ScPdNi4 (F-43m)

The starting structure is a calculated one from the Open Quantum Materials Database.

How was it computed?
Structure relaxed by r2SCAN in a DFT program. Relaxed separately: the hybrid HSE06, PBEsol and the machine-learned potential SevenNet-0.

Computing times, on virtual CPUs of a shared AMD EPYC server
Method | k-points | One run
r2SCAN | 10×10×10 | 42 s on 1 CPU
PBEsol | 10×10×10 | 28 s on 1 CPU
r2SCAN (second run) | 10×10×10 | 27 s on 1 CPU
HSE06 | 8×8×8 | 45 s on 6 CPUs
SevenNet-0 | n/a | under 1 s on 1 CPU
One run is the wall time to compute the 6-atom cell from scratch, at fixed geometry with those k-points, plus any analysis of its bands, orbitals and charges, which differs between methods.

The properties listed below are for a state with no moment on Ni. HSE06 tends to make a metal's bands too wide and its moments too large, so a GGA is often nearer to measurement. The density of states is a broadened average over interpolated bands, and can be 20% or more from the value at the Fermi level itself. The k-mesh alone can make changes of about 3% in the density of states, so its trend here is hardly resolved.

Where are the atoms?
The crystal is cubic (F-43m). Its primitive cell in extended XYZ format, in Å:
6
Lattice="-2.3709 3.353 2.3709 0 0 4.7418 2.3709 3.353 2.3709" pbc="T T T"
Sc 0 0 0
Ni 0 2.518 5.922
Ni 1.18 4.188 4.742
Ni 0 2.518 3.561
Ni -1.18 4.188 4.742
Pd 0 5.029 7.113

What does the calculation predict?
Property | Method and value
Formation energy (eV/atom) | r2SCAN gives −0.359, HSE06 gives −0.303, PBEsol gives −0.395, SevenNet-0 gives −0.421
Volume per atom (Å³) | r2SCAN gives 12.57, HSE06 gives 12.63, PBEsol gives 12.40, SevenNet-0 gives 12.97
Bulk modulus (GPa) | HSE06 gives 173, PBEsol gives 189, SevenNet-0 gives 186
Density of states at E_F (states/eV per atom) | r2SCAN gives 1.06, HSE06 gives 0.75, PBEsol gives 1.15
Shear modulus (GPa) | HSE06 gives 83, PBEsol gives 89, SevenNet-0 gives 47
Debye temperature from elasticity (K) | HSE06 gives 446, PBEsol gives 462, SevenNet-0 gives 343
Highest phonon at Γ (cm⁻¹) | r2SCAN gives 366, HSE06 gives 362, PBEsol gives 379, SevenNet-0 gives 333

It has no band gap in r2SCAN, and the states at the Fermi level are mainly Ni d. It has none in HSE06 either.

What is known of its stability?
At 0 K, r2SCAN finds no imaginary vibration at the zone centre.